Computed properties of Mg2PbSnSe4 (Pmm2)

The starting structure is that of PbSe (Fm-3m), with 1/2 of the Pb replaced by Mg and 1/4 of the Pb replaced by Sn in one ordered arrangement.

PBEsol: plane-wave DFT (VASP), gave the structure
HSE06: hybrid DFT (VASP), at the PBEsol geometry
MACE-MPA-0: machine-learned potential, relaxed for itself
r2SCAN: meta-GGA DFT (VASP), relaxed for itself

Computing times, on virtual CPUs of a shared Intel Xeon server
Method | k-points | One run
PBEsol (VASP) | 10×7×5 | 3.5 min on 1 CPU
r2SCAN (VASP) | 10×7×5 | 4.6 min on 2 CPUs
HSE06 (VASP) | 10×6×6 | 32 min on 16 CPUs
HSEsol (VASP) | 6×4×3 | 10 min on 16 CPUs
MACE-MPA-0 | n/a | under 1 s on 1 CPU
One run is the wall time to compute the 8-atom cell from scratch, at fixed geometry with those k-points, plus any analysis of its bands, orbitals and charges, which differs between methods. HSE06 (VASP) takes its exact exchange from every second k-point along each axis.

Spin-orbit coupling is left out of the properties listed below, though the crystal holds Pb.

The crystal is orthorhombic (Pmm2). Its primitive cell in fractional coordinates:
a, b, c = 4.022, 5.859, 8.196 Å; α, β, γ = 90°, 90°, 90°
Mg 0 0 0.9946
Mg 0.5 0.5 0.7568
Se 0 0.5 0.9773
Se 0.5 0 0.2195
Se 0 0.5 0.5318
Se 0.5 0 0.765
Sn 0 0 0.5075
Pb 0.5 0.5 0.2474

Mg has 6 Se at 2.70 to 2.93 Å; Sn has 6 Se at 2.92 to 3.10 Å; Pb has 6 Se at 2.94 to 3.08 Å.

Property | Method and value
Band gap (eV) | PBEsol gives 0.59, HSE06 gives 1.13, r2SCAN gives 0.96
Formation energy (eV/atom) | PBEsol gives −0.827, MACE-MPA-0 gives −0.822
Volume per atom (Å³) | PBEsol gives 24.14, MACE-MPA-0 gives 25.21, r2SCAN gives 24.75
Bulk modulus (GPa) | PBEsol gives 58
Shear modulus (GPa) | PBEsol gives 30
Debye temperature from elasticity (K) | PBEsol gives 258

In PBEsol the gap is indirect; the valence edge is mainly Se p and Sn s; the conduction edge is mainly Sn p, Pb p and Se s. GAM in the program VASP disagrees on the formation energy, giving −0.489 eV/atom.

At 0 K, PBEsol finds no imaginary vibration at the zone centre, though MACE-MPA-0 finds it unstable, with imaginary vibration at the zone centre (down to 65i cm⁻¹).